Relaxed structures: Li2MnZrSe4

One point defect at a time was put into Li2MnZrSe4: Mn-on-Li antisite (site 1 of 2); Zr vacancy. The perfect cell has 32 atoms. Its lattice was held, and the atoms relaxed.

A neutral Mn-on-Li antisite (site 1 of 2) in Li2MnZrSe4 (P2/m), 32-atom cell, spin-polarized, not the ground state, relaxed in r2SCAN:
{"group": "C2/m", "cell": {"a": 13.366, "b": 15.404, "c": 7.786, "beta": 124.9}, "sites": [["Li", "2b", 0, 0.5, 0], ["Li", "4g", 0, 0.254, 0], ["Li", "8j", 0.2485, 0.374, 0.0018], ["Mn", "2a", 0, 0, 0], ["Mn", "8j", 0.2483, 0.3742, 0.4961], ["Se", "4i", 0.2451, 0, 0.7365], ["Se", "4i", 0.2489, 0.5, 0.7417], ["Se", "8j", 0.0009, 0.3751, 0.7442], ["Se", "8j", 0.0017, 0.1242, 0.7535], ["Se", "8j", 0.2444, 0.2498, 0.7367], ["Zr", "2c", 0, 0, 0.5], ["Zr", "2d", 0, 0.5, 0.5], ["Zr", "4h", 0, 0.2473, 0.5]]}

A neutral Mn-on-Li antisite (site 1 of 2) in Li2MnZrSe4 (P2/m), 32-atom cell, spin-polarized, not the ground state, relaxed in PBEsol:
{"group": "C2/m", "cell": {"a": 13.135, "b": 15.019, "c": 7.674, "beta": 124.75}, "sites": [["Li", "2b", 0, 0.5, 0], ["Li", "4g", 0, 0.2532, 0], ["Li", "8j", 0.2485, 0.3742, 0.0014], ["Mn", "2a", 0, 0, 0], ["Mn", "8j", 0.2483, 0.3741, 0.4967], ["Se", "4i", 0.248, 0, 0.736], ["Se", "4i", 0.2482, 0, 0.2581], ["Se", "8j", 0.0003, 0.3749, 0.748], ["Se", "8j", 0.0016, 0.1242, 0.756], ["Se", "8j", 0.2479, 0.2503, 0.7372], ["Zr", "2c", 0, 0, 0.5], ["Zr", "2d", 0, 0.5, 0.5], ["Zr", "4h", 0, 0.248, 0.5]]}

A neutral Zr vacancy in Li2MnZrSe4 (P2/m), 32-atom cell, spin-polarized, not the ground state, relaxed in r2SCAN:
{"group": "C2/m", "cell": {"a": 13.366, "b": 15.404, "c": 7.786, "beta": 124.9}, "sites": [["Li", "2a", 0, 0, 0], ["Li", "2b", 0, 0.5, 0], ["Li", "4g", 0, 0.2444, 0], ["Li", "8j", 0.2361, 0.1148, 0.9654], ["Mn", "8j", 0.2492, 0.1232, 0.5031], ["Se", "4i", 0.2383, 0.5, 0.2641], ["Se", "4i", 0.2458, 0.5, 0.7386], ["Se", "8j", 0.0072, 0.3741, 0.2668], ["Se", "8j", 0.0127, 0.1274, 0.2599], ["Se", "8j", 0.2454, 0.2492, 0.734], ["Zr", "2d", 0, 0.5, 0.5], ["Zr", "4h", 0, 0.2371, 0.5]]}

A neutral Zr vacancy in Li2MnZrSe4 (P2/m), 32-atom cell, spin-polarized, not the ground state, relaxed in PBEsol:
{"group": "C2/m", "cell": {"a": 13.135, "b": 15.019, "c": 7.674, "beta": 124.75}, "sites": [["Li", "2a", 0, 0, 0], ["Li", "2b", 0, 0.5, 0], ["Li", "4g", 0, 0.2439, 0], ["Li", "8j", 0.2388, 0.1179, 0.9721], ["Mn", "8j", 0.249, 0.1231, 0.505], ["Se", "4i", 0.2408, 0.5, 0.266], ["Se", "4i", 0.2478, 0.5, 0.7342], ["Se", "8j", 0.0079, 0.3734, 0.2632], ["Se", "8j", 0.0142, 0.1236, 0.262], ["Se", "8j", 0.2477, 0.2506, 0.733], ["Zr", "2d", 0, 0.5, 0.5], ["Zr", "4h", 0, 0.2367, 0.5]]}
